Relaxed structures: Zn4AlVO8

A uniaxial stress strained Zn4AlVO8 along [001]. Positive strain is tensile. Indices refer to the conventional cell of the ordered crystal (P2/m). The atoms and the rest of the lattice relaxed, so that the only stress is the imposed one.

Zn4AlVO8 (P2/m), +0.8% uniaxial strain along [001], relaxed in PBE (Quantum ESPRESSO):
{"group": "P2/m", "cell": {"a": 5.236, "b": 2.975, "c": 9.502, "beta": 94.29}, "sites": [["Al", "1g", 0.5, 0, 0.5], ["O", "2m", 0.2749, 0, 0.6514], ["O", "2m", 0.2964, 0, 0.1119], ["O", "2n", 0.128, 0.5, 0.89], ["O", "2n", 0.3201, 0.5, 0.4021], ["V", "1a", 0, 0, 0], ["Zn", "2n", 0.0277, 0.5, 0.6668], ["Zn", "2n", 0.4979, 0.5, 0.2057]]}

Zn4AlVO8 (P2/m), +1.6% uniaxial strain along [001], relaxed in PBE (Quantum ESPRESSO):
{"group": "P2/m", "cell": {"a": 5.229, "b": 2.97, "c": 9.578, "beta": 94.4}, "sites": [["Al", "1g", 0.5, 0, 0.5], ["O", "2m", 0.2765, 0, 0.652], ["O", "2m", 0.2961, 0, 0.1124], ["O", "2n", 0.1285, 0.5, 0.8907], ["O", "2n", 0.319, 0.5, 0.403], ["V", "1a", 0, 0, 0], ["Zn", "2n", 0.0283, 0.5, 0.6677], ["Zn", "2n", 0.4966, 0.5, 0.2065]]}

Zn4AlVO8 (P2/m), +2.4% uniaxial strain along [001], relaxed in PBE (Quantum ESPRESSO):
{"group": "P2/m", "cell": {"a": 5.221, "b": 2.965, "c": 9.653, "beta": 94.51}, "sites": [["Al", "1g", 0.5, 0, 0.5], ["O", "2m", 0.278, 0, 0.6527], ["O", "2m", 0.2958, 0, 0.1129], ["O", "2n", 0.1289, 0.5, 0.8915], ["O", "2n", 0.3179, 0.5, 0.404], ["V", "1a", 0, 0, 0], ["Zn", "2n", 0.0289, 0.5, 0.6685], ["Zn", "2n", 0.4955, 0.5, 0.2073]]}

Zn4AlVO8 (P2/m), +2.4% uniaxial strain along [001], other dimensions held, relaxed in PBE (Quantum ESPRESSO):
{"group": "P2/m", "cell": {"a": 5.245, "b": 2.981, "c": 9.653, "beta": 94.3}, "sites": [["Al", "1g", 0.5, 0, 0.5], ["O", "2m", 0.2774, 0, 0.6524], ["O", "2m", 0.2945, 0, 0.1129], ["O", "2n", 0.1288, 0.5, 0.8916], ["O", "2n", 0.3179, 0.5, 0.4037], ["V", "1a", 0, 0, 0], ["Zn", "2n", 0.0294, 0.5, 0.6681], ["Zn", "2n", 0.4942, 0.5, 0.207]]}
